Relaxed structures: TiCu2Al

In TiCu2Al, every Al atom was replaced by Ga, In or Ir. Each began in the structure of TiCu2Al, and the atoms and the lattice relaxed within its symmetry.

TiCu2Al (Fm-3m), relaxed in PBEsol+SOC (VASP):
{"group": "Fm-3m", "cell": {"a": 5.961}, "sites": [["Al", "4b", 0, 0, 0.5], ["Cu", "8c", 0.25, 0.25, 0.25], ["Ti", "4a", 0, 0, 0]]}

TiCu2Al (Fm-3m), relaxed in r2SCAN-L (VASP):
{"group": "Fm-3m", "cell": {"a": 5.993}, "sites": [["Al", "4b", 0, 0, 0.5], ["Cu", "8c", 0.25, 0.25, 0.25], ["Ti", "4a", 0, 0, 0]]}

TiCu2Ga (Fm-3m), relaxed in PBEsol+SOC (VASP):
{"group": "Fm-3m", "cell": {"a": 5.94}, "sites": [["Cu", "8c", 0.25, 0.25, 0.25], ["Ga", "4b", 0, 0, 0.5], ["Ti", "4a", 0, 0, 0]]}

TiCu2Ga (Fm-3m), relaxed in r2SCAN-L (VASP):
{"group": "Fm-3m", "cell": {"a": 5.985}, "sites": [["Cu", "8c", 0.25, 0.25, 0.25], ["Ga", "4b", 0, 0, 0.5], ["Ti", "4a", 0, 0, 0]]}

TiCu2Ga (Fm-3m), relaxed in SCAN (GPAW):
{"group": "Fm-3m", "cell": {"a": 5.947}, "sites": [["Cu", "8c", 0.25, 0.25, 0.25], ["Ga", "4b", 0, 0, 0.5], ["Ti", "4a", 0, 0, 0]]}

TiCu2Ga (Fm-3m), relaxed in HSE06 (our DFT code):
{"group": "Fm-3m", "cell": {"a": 5.992}, "sites": [["Cu", "8c", 0.25, 0.25, 0.25], ["Ga", "4b", 0, 0, 0.5], ["Ti", "4a", 0, 0, 0]]}

TiCu2In (Fm-3m), relaxed in PBEsol+SOC (VASP):
{"group": "Fm-3m", "cell": {"a": 6.165}, "sites": [["Cu", "8c", 0.25, 0.25, 0.25], ["In", "4b", 0, 0, 0.5], ["Ti", "4a", 0, 0, 0]]}

TiCu2In (Fm-3m), relaxed in r2SCAN-L (VASP):
{"group": "Fm-3m", "cell": {"a": 6.235}, "sites": [["Cu", "8c", 0.25, 0.25, 0.25], ["In", "4b", 0, 0, 0.5], ["Ti", "4a", 0, 0, 0]]}

TiCu2In (Fm-3m), relaxed in SCAN (GPAW):
{"group": "Fm-3m", "cell": {"a": 6.17}, "sites": [["Cu", "8c", 0.25, 0.25, 0.25], ["In", "4b", 0, 0, 0.5], ["Ti", "4a", 0, 0, 0]]}

TiCu2In (Fm-3m), relaxed in HSE06 (our DFT code):
{"group": "Fm-3m", "cell": {"a": 6.222}, "sites": [["Cu", "8c", 0.25, 0.25, 0.25], ["In", "4b", 0, 0, 0.5], ["Ti", "4a", 0, 0, 0]]}

TiCu2Ir (Fm-3m), unstable to distortion according to a learned potential, relaxed in PBEsol (our DFT code):
{"group": "Fm-3m", "cell": {"a": 5.929}, "sites": [["Cu", "8c", 0.25, 0.25, 0.25], ["Ir", "4b", 0, 0, 0.5], ["Ti", "4a", 0, 0, 0]]}

TiCu2Ir (Fm-3m), unstable to distortion according to a learned potential, relaxed in PBEsol+SOC (VASP):
{"group": "Fm-3m", "cell": {"a": 5.934}, "sites": [["Cu", "8c", 0.25, 0.25, 0.25], ["Ir", "4b", 0, 0, 0.5], ["Ti", "4a", 0, 0, 0]]}

TiCu2Ir (Fm-3m), unstable to distortion according to a learned potential, relaxed in r2SCAN-L (VASP):
{"group": "Fm-3m", "cell": {"a": 5.991}, "sites": [["Cu", "8c", 0.25, 0.25, 0.25], ["Ir", "4b", 0, 0, 0.5], ["Ti", "4a", 0, 0, 0]]}

TiCu2Ir (Fm-3m), unstable to distortion according to a learned potential, relaxed in SCAN (GPAW):
{"group": "Fm-3m", "cell": {"a": 5.921}, "sites": [["Cu", "8c", 0.25, 0.25, 0.25], ["Ir", "4b", 0, 0, 0.5], ["Ti", "4a", 0, 0, 0]]}

TiCu2Ir (Fm-3m), unstable to distortion according to a learned potential, relaxed in HSE06 (our DFT code):
{"group": "Fm-3m", "cell": {"a": 5.965}, "sites": [["Cu", "8c", 0.25, 0.25, 0.25], ["Ir", "4b", 0, 0, 0.5], ["Ti", "4a", 0, 0, 0]]}

TiCu2Ir (Fm-3m), unstable to distortion according to a learned potential, relaxed in LDA (SIESTA):
{"group": "Fm-3m", "cell": {"a": 5.875}, "sites": [["Cu", "8c", 0.25, 0.25, 0.25], ["Ir", "4b", 0, 0, 0.5], ["Ti", "4a", 0, 0, 0]]}

TiCu2Ga (Fm-3m), held on the lattice of TiCu2Al, relaxed in r2SCAN (our DFT code):
{"group": "Fm-3m", "cell": {"a": 5.98}, "sites": [["Cu", "8c", 0.25, 0.25, 0.25], ["Ga", "4b", 0, 0, 0.5], ["Ti", "4a", 0, 0, 0]]}

TiCu2Ga (Fm-3m), held on the lattice of TiCu2Al, relaxed in PBEsol (our DFT code):
{"group": "Fm-3m", "cell": {"a": 5.957}, "sites": [["Cu", "8c", 0.25, 0.25, 0.25], ["Ga", "4b", 0, 0, 0.5], ["Ti", "4a", 0, 0, 0]]}

TiCu2Ga (Fm-3m), held on the lattice of TiCu2Al, relaxed in PBEsol+SOC (VASP):
{"group": "Fm-3m", "cell": {"a": 5.961}, "sites": [["Cu", "8c", 0.25, 0.25, 0.25], ["Ga", "4b", 0, 0, 0.5], ["Ti", "4a", 0, 0, 0]]}

TiCu2Ga (Fm-3m), held on the lattice of TiCu2Al, relaxed in r2SCAN-L (VASP):
{"group": "Fm-3m", "cell": {"a": 5.993}, "sites": [["Cu", "8c", 0.25, 0.25, 0.25], ["Ga", "4b", 0, 0, 0.5], ["Ti", "4a", 0, 0, 0]]}

TiCu2Ga (Fm-3m), held on the lattice of TiCu2Al, relaxed in SCAN (GPAW):
{"group": "Fm-3m", "cell": {"a": 5.964}, "sites": [["Cu", "8c", 0.25, 0.25, 0.25], ["Ga", "4b", 0, 0, 0.5], ["Ti", "4a", 0, 0, 0]]}

TiCu2Ga (Fm-3m), held on the lattice of TiCu2Al, relaxed in HSE06 (our DFT code):
{"group": "Fm-3m", "cell": {"a": 6.006}, "sites": [["Cu", "8c", 0.25, 0.25, 0.25], ["Ga", "4b", 0, 0, 0.5], ["Ti", "4a", 0, 0, 0]]}

TiCu2Ga (Fm-3m), held on the lattice of TiCu2Al, relaxed in LDA (SIESTA):
{"group": "Fm-3m", "cell": {"a": 5.89}, "sites": [["Cu", "8c", 0.25, 0.25, 0.25], ["Ga", "4b", 0, 0, 0.5], ["Ti", "4a", 0, 0, 0]]}
